Relaxed structures: RbGeO6I

In RbGeO6I, every Rb atom was replaced by Na, K or Cs. Each began in the structure of RbGeO6I, and the atoms and the lattice relaxed within its symmetry.

RbGeO6I (P312), relaxed in PBEsol+D3(BJ) (our DFT code):
{"group": "P312", "cell": {"a": 5.034, "c": 6.265}, "sites": [["Ge", "1d", "1/3", "2/3", 0.5], ["I", "1f", "2/3", "1/3", 0.5], ["O", "6l", 0.383, 0.0013, 0.6726], ["Rb", "1a", 0, 0, 0]]}

RbGeO6I (P312), relaxed in MS0 (VASP):
{"group": "P312", "cell": {"a": 5.056, "c": 6.404}, "sites": [["Ge", "1d", "1/3", "2/3", 0.5], ["I", "1f", "2/3", "1/3", 0.5], ["O", "6l", 0.3837, 0.0002, 0.6679], ["Rb", "1a", 0, 0, 0]]}

RbGeO6I (P312), relaxed in LAK (VASP):
{"group": "P312", "cell": {"a": 5.067, "c": 6.343}, "sites": [["Ge", "1d", "1/3", "2/3", 0.5], ["I", "1f", "2/3", "1/3", 0.5], ["O", "6l", 0.3856, 0.0044, 0.6689], ["Rb", "1a", 0, 0, 0]]}

RbGeO6I (P312), relaxed in PBE0 (VASP):
{"group": "P312", "cell": {"a": 5.022, "c": 6.449}, "sites": [["Ge", "1d", "1/3", "2/3", 0.5], ["I", "1f", "2/3", "1/3", 0.5], ["O", "6l", 0.3855, 0.0042, 0.6642], ["Rb", "1a", 0, 0, 0]]}

RbGeO6I (P312), relaxed in WC (SIESTA):
{"group": "P312", "cell": {"a": 5.143, "c": 6.395}, "sites": [["Ge", "1d", "1/3", "2/3", 0.5], ["I", "1f", "2/3", "1/3", 0.5], ["O", "6l", 0.004, 0.3849, 0.6747], ["Rb", "1a", 0, 0, 0]]}

NaGeO6I (P312), relaxed in PBEsol (VASP):
{"group": "P312", "cell": {"a": 5.024, "c": 5.228}, "sites": [["Ge", "1d", "1/3", "2/3", 0.5], ["I", "1f", "2/3", "1/3", 0.5], ["Na", "1a", 0, 0, 0], ["O", "6l", 0.3767, 0.0016, 0.7047]]}

NaGeO6I (P312), relaxed in PBEsol+D3(BJ) (our DFT code):
{"group": "P312", "cell": {"a": 5.005, "c": 5.074}, "sites": [["Ge", "1d", "1/3", "2/3", 0.5], ["I", "1f", "2/3", "1/3", 0.5], ["Na", "1a", 0, 0, 0], ["O", "6l", 0.3759, 0.0012, 0.7105]]}

NaGeO6I (P312), relaxed in MS0 (VASP):
{"group": "P312", "cell": {"a": 5.018, "c": 5.147}, "sites": [["Ge", "1d", "1/3", "2/3", 0.5], ["I", "1f", "2/3", "1/3", 0.5], ["Na", "1a", 0, 0, 0], ["O", "6l", 0.3754, 0, 0.7063]]}

NaGeO6I (P312), relaxed in LAK (VASP):
{"group": "P312", "cell": {"a": 5.034, "c": 5.031}, "sites": [["Ge", "1d", "1/3", "2/3", 0.5], ["I", "1f", "2/3", "1/3", 0.5], ["Na", "1a", 0, 0, 0], ["O", "6l", 0.3772, 0.0044, 0.7099]]}

NaGeO6I (P312), relaxed in PBE0 (VASP):
{"group": "P312", "cell": {"a": 4.99, "c": 5.247}, "sites": [["Ge", "1d", "1/3", "2/3", 0.5], ["I", "1f", "2/3", "1/3", 0.5], ["Na", "1a", 0, 0, 0], ["O", "6l", 0.3786, 0.0041, 0.6996]]}

NaGeO6I (P312), relaxed in WC (SIESTA):
{"group": "P312", "cell": {"a": 5.114, "c": 5.267}, "sites": [["Ge", "1d", "1/3", "2/3", 0.5], ["I", "1f", "2/3", "1/3", 0.5], ["Na", "1a", 0, 0, 0], ["O", "6l", 0.0042, 0.3786, 0.7099]]}

KGeO6I (P312), relaxed in PBEsol+D3(BJ) (our DFT code):
{"group": "P312", "cell": {"a": 5.029, "c": 5.887}, "sites": [["Ge", "1d", "1/3", "2/3", 0.5], ["I", "1f", "2/3", "1/3", 0.5], ["K", "1a", 0, 0, 0], ["O", "6l", 0.3819, 0.0013, 0.6832]]}

KGeO6I (P312), relaxed in MS0 (VASP):
{"group": "P312", "cell": {"a": 5.048, "c": 6.062}, "sites": [["Ge", "1d", "1/3", "2/3", 0.5], ["I", "1f", "2/3", "1/3", 0.5], ["K", "1a", 0, 0, 0], ["O", "6l", 0.3823, 0.0001, 0.6771]]}

KGeO6I (P312), relaxed in LAK (VASP):
{"group": "P312", "cell": {"a": 5.061, "c": 5.933}, "sites": [["Ge", "1d", "1/3", "2/3", 0.5], ["I", "1f", "2/3", "1/3", 0.5], ["K", "1a", 0, 0, 0], ["O", "6l", 0.3842, 0.0044, 0.6801]]}

KGeO6I (P312), relaxed in PBE0 (VASP):
{"group": "P312", "cell": {"a": 5.014, "c": 6.086}, "sites": [["Ge", "1d", "1/3", "2/3", 0.5], ["I", "1f", "2/3", "1/3", 0.5], ["K", "1a", 0, 0, 0], ["O", "6l", 0.3842, 0.0042, 0.6736]]}

KGeO6I (P312), relaxed in WC (SIESTA):
{"group": "P312", "cell": {"a": 5.135, "c": 6.048}, "sites": [["Ge", "1d", "1/3", "2/3", 0.5], ["I", "1f", "2/3", "1/3", 0.5], ["K", "1a", 0, 0, 0], ["O", "6l", 0.0041, 0.3836, 0.6843]]}

CsGeO6I (P312), relaxed in PBEsol+D3(BJ) (our DFT code):
{"group": "P312", "cell": {"a": 5.039, "c": 6.701}, "sites": [["Cs", "1a", 0, 0, 0], ["Ge", "1d", "1/3", "2/3", 0.5], ["I", "1f", "2/3", "1/3", 0.5], ["O", "6l", 0.3838, 0.0013, 0.6616]]}

CsGeO6I (P312), relaxed in MS0 (VASP):
{"group": "P312", "cell": {"a": 5.063, "c": 6.869}, "sites": [["Cs", "1a", 0, 0, 0], ["Ge", "1d", "1/3", "2/3", 0.5], ["I", "1f", "2/3", "1/3", 0.5], ["O", "6l", 0.3848, 0.0003, 0.6569]]}

CsGeO6I (P312), relaxed in LAK (VASP):
{"group": "P312", "cell": {"a": 5.072, "c": 6.821}, "sites": [["Cs", "1a", 0, 0, 0], ["Ge", "1d", "1/3", "2/3", 0.5], ["I", "1f", "2/3", "1/3", 0.5], ["O", "6l", 0.3866, 0.0044, 0.6573]]}

CsGeO6I (P312), relaxed in PBE0 (VASP):
{"group": "P312", "cell": {"a": 5.028, "c": 6.883}, "sites": [["Cs", "1a", 0, 0, 0], ["Ge", "1d", "1/3", "2/3", 0.5], ["I", "1f", "2/3", "1/3", 0.5], ["O", "6l", 0.3865, 0.0043, 0.6541]]}

CsGeO6I (P312), relaxed in WC (SIESTA):
{"group": "P312", "cell": {"a": 5.153, "c": 6.767}, "sites": [["Cs", "1a", 0, 0, 0], ["Ge", "1d", "1/3", "2/3", 0.5], ["I", "1f", "2/3", "1/3", 0.5], ["O", "6l", 0.004, 0.3862, 0.6654]]}

CsGeO6I (P312), held on the lattice of RbGeO6I, relaxed in r2SCAN (our DFT code):
{"group": "P312", "cell": {"a": 5.035, "c": 6.43}, "sites": [["Cs", "1a", 0, 0, 0], ["Ge", "1d", "1/3", "2/3", 0.5], ["I", "1f", "2/3", "1/3", 0.5], ["O", "6l", 0.3866, 0.0019, 0.666]]}

CsGeO6I (P312), held on the lattice of RbGeO6I, relaxed in PBEsol (VASP):
{"group": "P312", "cell": {"a": 5.056, "c": 6.38}, "sites": [["Cs", "1a", 0, 0, 0], ["Ge", "1d", "1/3", "2/3", 0.5], ["I", "1f", "2/3", "1/3", 0.5], ["O", "6l", 0.387, 0.0015, 0.6694]]}

CsGeO6I (P312), held on the lattice of RbGeO6I, relaxed in PBEsol+D3(BJ) (our DFT code):
{"group": "P312", "cell": {"a": 5.034, "c": 6.265}, "sites": [["Cs", "1a", 0, 0, 0], ["Ge", "1d", "1/3", "2/3", 0.5], ["I", "1f", "2/3", "1/3", 0.5], ["O", "6l", 0.3867, 0.0011, 0.6724]]}

CsGeO6I (P312), held on the lattice of RbGeO6I, relaxed in MS0 (VASP):
{"group": "P312", "cell": {"a": 5.056, "c": 6.405}, "sites": [["Cs", "1a", 0, 0, 0], ["Ge", "1d", "1/3", "2/3", 0.5], ["I", "1f", "2/3", "1/3", 0.5], ["O", "6l", 0.3871, 0, 0.6676]]}

CsGeO6I (P312), held on the lattice of RbGeO6I, relaxed in LAK (VASP):
{"group": "P312", "cell": {"a": 5.067, "c": 6.343}, "sites": [["Cs", "1a", 0, 0, 0], ["Ge", "1d", "1/3", "2/3", 0.5], ["I", "1f", "2/3", "1/3", 0.5], ["O", "6l", 0.3898, 0.0043, 0.6686]]}

CsGeO6I (P312), held on the lattice of RbGeO6I, relaxed in PBE0 (VASP):
{"group": "P312", "cell": {"a": 5.022, "c": 6.45}, "sites": [["Cs", "1a", 0, 0, 0], ["Ge", "1d", "1/3", "2/3", 0.5], ["I", "1f", "2/3", "1/3", 0.5], ["O", "6l", 0.388, 0.0041, 0.6638]]}

CsGeO6I (P312), held on the lattice of RbGeO6I, relaxed in HSE06 (VASP):
{"group": "P312", "cell": {"a": 5.023, "c": 6.453}, "sites": [["Cs", "1a", 0, 0, 0], ["Ge", "1d", "1/3", "2/3", 0.5], ["I", "1f", "2/3", "1/3", 0.5], ["O", "6l", 0.3881, 0.0041, 0.6637]]}

CsGeO6I (P312), held on the lattice of RbGeO6I, relaxed in WC (SIESTA):
{"group": "P312", "cell": {"a": 5.143, "c": 6.394}, "sites": [["Cs", "1a", 0, 0, 0], ["Ge", "1d", "1/3", "2/3", 0.5], ["I", "1f", "2/3", "1/3", 0.5], ["O", "6l", 0.0041, 0.3884, 0.6746]]}
